Relaxed structures: HgSnSe

Superlattices of HgSnSe and CdSnSe were built with (010) interfaces. Each has n planes of Hg and then n of Cd, and n was varied. Indices refer to the conventional cell of the ordered crystal (Cmme). Each stands free: its atoms and lattice relaxed, so the two kinds of layer share one in-plane lattice. The two pure crystals are given unstrained, in the same structure.

HgSnSe (Cmme), relaxed in PBEsol (VASP):
{"group": "Cmme", "cell": {"a": 5.882, "b": 5.985, "c": 8.773}, "sites": [["Hg", "4c", 0, 0, 0], ["Se", "4g", 0, 0.25, 0.6513], ["Sn", "4g", 0, 0.25, 0.3336]]}

CdHgSn2Se2 (Pccm), 1 + 1 superlattice, unstable to distortion according to a learned potential, relaxed in PBEsol (VASP):
{"group": "Pccm", "cell": {"a": 5.963, "b": 8.698, "c": 5.87}, "sites": [["Cd", "2d", 0.5, 0, 0], ["Hg", "2a", 0, 0, 0], ["Se", "4q", 0.2506, 0.3451, 0.5], ["Sn", "4q", 0.2481, 0.3309, 0]]}

CdHgSn2Se2 (Pmma), 2 + 2 superlattice, unstable to distortion according to a learned potential, relaxed in PBEsol (VASP):
{"group": "Pmma", "cell": {"a": 5.87, "b": 11.909, "c": 8.696}, "sites": [["Cd", "4k", 0.25, 0.3752, 0.0013], ["Hg", "4k", 0.25, 0.1263, 0.9983], ["Se", "2e", 0.25, 0, 0.6513], ["Se", "2f", 0.25, 0.5, 0.6562], ["Se", "4k", 0.25, 0.2506, 0.3453], ["Sn", "2e", 0.25, 0, 0.3289], ["Sn", "2f", 0.25, 0.5, 0.332], ["Sn", "4k", 0.25, 0.2494, 0.6686]]}

CdSnSe (Cmme), unstable to distortion according to a learned potential, relaxed in PBEsol (VASP):
{"group": "Cmme", "cell": {"a": 5.861, "b": 5.951, "c": 8.622}, "sites": [["Cd", "4c", 0, 0, 0], ["Se", "4g", 0, 0.25, 0.659], ["Sn", "4g", 0, 0.25, 0.3292]]}
